Relaxed structures: Mo3CrS4Se4

A uniaxial stress strained Mo3CrS4Se4 along [11-20]. Positive strain is tensile. The atoms and the rest of the lattice relaxed, so that the only stress is the imposed one.

Mo3CrS4Se4 (P3m1), -1.6% uniaxial strain along [11-20], relaxed in rVV10:
{"group": "Cm", "cell": {"a": 5.665, "b": 3.206, "c": 25.493, "beta": 90.01}, "sites": [["Cr", "2a", 0.0006, 0, 0.1215], ["Mo", "2a", 0.0003, 0, 0.6226], ["Mo", "2a", 0.166, 0.5, 0.3703], ["Mo", "2a", 0.1664, 0.5, 0.8855], ["S", "2a", 0.1682, 0.5, 0.0661], ["S", "2a", 0.4982, 0.5, 0.3087], ["S", "2a", 0.4983, 0.5, 0.4319], ["S", "2a", 0.4986, 0.5, 0.9465], ["Se", "2a", 0.1682, 0.5, 0.5548], ["Se", "2a", 0.1683, 0.5, 0.6904], ["Se", "2a", 0.1683, 0.5, 0.1846], ["Se", "2a", 0.4986, 0.5, 0.8172]]}

Mo3CrS4Se4 (P3m1), -0.8% uniaxial strain along [11-20], relaxed in rVV10:
{"group": "Cm", "cell": {"a": 5.655, "b": 3.232, "c": 25.441, "beta": 90.01}, "sites": [["Cr", "2a", 0.0002, 0, 0.1213], ["Mo", "2a", 0.1665, 0.5, 0.3702], ["Mo", "2a", 0.1667, 0.5, 0.8857], ["Mo", "2a", 0.5, 0.5, 0.6227], ["S", "2a", 0.1673, 0.5, 0.0659], ["S", "2a", 0.4992, 0.5, 0.3086], ["S", "2a", 0.4993, 0.5, 0.4318], ["S", "2a", 0.4994, 0.5, 0.9466], ["Se", "2a", 0.1673, 0.5, 0.5548], ["Se", "2a", 0.1674, 0.5, 0.6905], ["Se", "2a", 0.1674, 0.5, 0.1844], ["Se", "2a", 0.4994, 0.5, 0.8174]]}

Mo3CrS4Se4 (P3m1), +0.8% uniaxial strain along [11-20], relaxed in rVV10:
{"group": "Cm", "cell": {"a": 5.634, "b": 3.284, "c": 25.36, "beta": 90.01}, "sites": [["Cr", "2a", 0.001, 0, 0.8788], ["Mo", "2a", 0.0006, 0, 0.3773], ["Mo", "2a", 0.3324, 0, 0.6298], ["Mo", "2a", 0.3326, 0, 0.1143], ["S", "2a", 0.3348, 0, 0.9341], ["S", "2a", 0.4985, 0.5, 0.5683], ["S", "2a", 0.4986, 0.5, 0.6913], ["S", "2a", 0.4986, 0.5, 0.0534], ["Se", "2a", 0.3346, 0, 0.3095], ["Se", "2a", 0.3347, 0, 0.445], ["Se", "2a", 0.3348, 0, 0.8157], ["Se", "2a", 0.4987, 0.5, 0.1825]]}

Mo3CrS4Se4 (P3m1), +1.6% uniaxial strain along [11-20], relaxed in rVV10:
{"group": "Cm", "cell": {"a": 5.622, "b": 3.31, "c": 25.323, "beta": 90.01}, "sites": [["Cr", "2a", 0.0016, 0, 0.8788], ["Mo", "2a", 0.001, 0, 0.3773], ["Mo", "2a", 0.3317, 0, 0.6298], ["Mo", "2a", 0.3322, 0, 0.1143], ["S", "2a", 0.3359, 0, 0.9341], ["S", "2a", 0.4973, 0.5, 0.5683], ["S", "2a", 0.4974, 0.5, 0.6913], ["S", "2a", 0.4976, 0.5, 0.0535], ["Se", "2a", 0.3357, 0, 0.3096], ["Se", "2a", 0.3357, 0, 0.445], ["Se", "2a", 0.3359, 0, 0.8157], ["Se", "2a", 0.4978, 0.5, 0.1825]]}

Mo3CrS4Se4 (P3m1), +1.6% uniaxial strain along [11-20], other dimensions held, relaxed in rVV10:
{"group": "Cm", "cell": {"a": 5.643, "b": 3.31, "c": 25.402, "beta": 90.0}, "sites": [["Cr", "2a", 0.0007, 0, 0.8788], ["Mo", "2a", 0.0006, 0, 0.3773], ["Mo", "2a", 0.3326, 0, 0.6297], ["Mo", "2a", 0.3327, 0, 0.1143], ["S", "2a", 0.3348, 0, 0.9339], ["S", "2a", 0.4984, 0.5, 0.0537], ["S", "2a", 0.4984, 0.5, 0.691], ["S", "2a", 0.4984, 0.5, 0.5685], ["Se", "2a", 0.3349, 0, 0.8159], ["Se", "2a", 0.335, 0, 0.4447], ["Se", "2a", 0.335, 0, 0.3098], ["Se", "2a", 0.4984, 0.5, 0.1822]]}
